Computed properties of Mn3Pt4Ni (Cmmm)

The starting structure is a calculated one from the Open Quantum Materials Database.

PBEsol: plane-wave DFT (VASP), gave the structure
MACE-MPA-0: machine-learned potential, relaxed for itself
r2SCAN: meta-GGA DFT (VASP), at the PBEsol geometry

Computing times, on virtual CPUs of a shared Intel Xeon server
Method | k-points | One run
PBEsol (VASP) | 8×4×4 | not given
r2SCAN (VASP) | 8×4×4 | not given
MACE-MPA-0 | n/a | under 1 s on 1 CPU
PBEsol+DMFT (w2dynamics) | 10×6×6 | 20 min on 8 CPUs
One run is the wall time to compute the 16-atom cell from scratch, at fixed geometry with those k-points, plus any analysis of its bands, orbitals and charges, which differs between methods. DMFT's k-points and times are for primitive cells, which can have fewer atoms, and one run covers its bands and all the iterations of its loop.

The formation energy's elemental references include antiferromagnetic fcc Mn. The density of states is a broadened average over interpolated bands, and can be 20% or more from the value at the Fermi level itself. Bulk Mn3Pt4Ni was computed with one antiparallel order, which can lower its symmetry. At its relaxed geometry under PBEsol, the parallel order ends about 255 meV per magnetic atom higher, and no other order was tried.

The crystal is orthorhombic (Cmmm). Its 16-atom cell in POSCAR format:
Mn3Pt4Ni
1.0
0 0 -3.8386
-7.3609 0 0
0 7.6958 0
Mn Ni Pt
6 2 8
Direct
0 0 0
0.5 0.5 0.7511
0.5 0.5 0.2489
0 0.5 0.5
0.5 0 0.2511
0.5 0 0.7489
0 0.5 0
0 0 0.5
0 0.75 0.25
0 0.75 0.75
0.5 0.7485 0
0.5 0.2515 0
0 0.25 0.75
0 0.25 0.25
0.5 0.2485 0.5
0.5 0.7515 0.5

Property | Method and value
Formation energy (eV/atom) | PBEsol gives −0.334, MACE-MPA-0 gives −0.365
Volume per atom (Å³) | PBEsol gives 13.59, MACE-MPA-0 gives 14.55
Bulk modulus (GPa) | MACE-MPA-0 gives 191
Density of states within 0.4 eV of E_F (states/eV per atom) | PBEsol gives 0.90, r2SCAN gives 0.56

It has no band gap in PBEsol, and the states at the Fermi level are mainly Pt d, Mn d and Ni d. Dynamical mean-field theory (PBEsol+DMFT in w2dynamics; U = 6 eV and J = 0.76 eV on Mn d; U = 8.5 eV and J = 0.93 eV on Ni d) describes the paramagnet at 600 K. Such results depend on U and J. The paramagnet is a bad metal, in which d electrons of Mn scatter too strongly to form quasiparticles, so it has no mass enhancement. It has unscreened d moments of up to 3.8 μB.

At 0 K, MACE-MPA-0 finds no imaginary vibration in a supercell of 32 atoms.